Trigonal InSb4AlN6 from first principles

InSb4AlN6 was derived from InGa4AlN6 (P3m1; itself made from GaN by substitution) by replacing Ga by Sb.

VASP relaxed the cell in PBEsol, with PBE PAW potentials (N, Al, In_d, Sb), a 520 eV cutoff, Gaussian smearing of 0.1 eV.

Computing times, on virtual CPUs of a shared server
Method | k-points | One run
PBEsol (VASP) | 11×11×2 | 5.4 min on 1 CPU
r2SCAN (VASP) | 11×11×2 | 45 min on 2 CPUs
One run is the wall time to compute the 12-atom cell from scratch, at fixed geometry with those k-points, plus any analysis of its bands, orbitals and charges, which differs between methods.

An atom moved by 1.3 Å as the cell relaxed, so its bonds may not be those that it was built with. The cell's proportions changed by 36% as it relaxed. A machine-learned potential finds that this structure, once disturbed, distorts and gains at least 46 meV per atom. The density of states is a broadened average over interpolated bands, and can be 20% or more from the value at the Fermi level itself.

Property | PBEsol
Formation energy (eV/atom) | 0.268
Volume per atom (Å³) | 17.02
Density of states within 0.4 eV of E_F (states/eV per atom) | 0.34

It has no band gap in PBEsol. The machine-learned potential PET-OMat-S has no result, as it relaxes the crystal to another structure.

In PBEsol it is unstable against its elements.

The crystal is trigonal, P3m1 (No. 156), with a = 3.283 Å, c = 21.880 Å. Its sites are N 1b (1/3, 2/3, 0.7337), 1a (0, 0, 0.9298), 1b (1/3, 2/3, 0.3337), 1a (0, 0, 0.5341), 1b (1/3, 2/3, 0.0398), 1a (0, 0, 0.1820); Al 1a (0, 0, 0.0172); Sb 1b (1/3, 2/3, 0.8764), 1a (0, 0, 0.6867), 1b (1/3, 2/3, 0.4874), 1a (0, 0, 0.2882); In 1b (1/3, 2/3, 0.1412).